Orthorhombic SnHgSeTe from first principles

This crystal was derived from SnGeSeTe (Pmn21; itself made from GeSe by substitution) by replacing Ge by Hg.

Method
rev-vdW-DF2: plane-wave DFT (VASP), gave the structure

Computing times, on virtual CPUs of a shared server
Method | k-points | One run
rev-vdW-DF2 (VASP) | 9×3×8 | 5 min on 2 CPUs
One run is the wall time to compute the 8-atom cell from scratch, at fixed geometry with those k-points, plus any analysis of its bands, orbitals and charges, which differs between methods.

An atom moved by 1.4 Å as the cell relaxed, so its bonds may not be those that it was built with.

Properties
Property | rev-vdW-DF2
Formation energy (eV/atom) | −0.178
Volume per atom (Å³) | 29.47

It has no band gap in rev-vdW-DF2.

Structure
Orthorhombic, Pmn21 (No. 31), with a = 4.493 Å, b = 11.581 Å, c = 4.532 Å
Hg 2a (0, 0.1179, 0.125)
Se 2a (0, 0.8864, 0.279)
Sn 2a (0, 0.6406, 0.276)
Te 2a (0, 0.3613, 0.319)

Sn has 1 Se at 2.85 and 5 Te at 3.06 to 3.33 Å; Hg has 3 Se at 2.74 to 2.77 and 1 Te at 2.95 Å.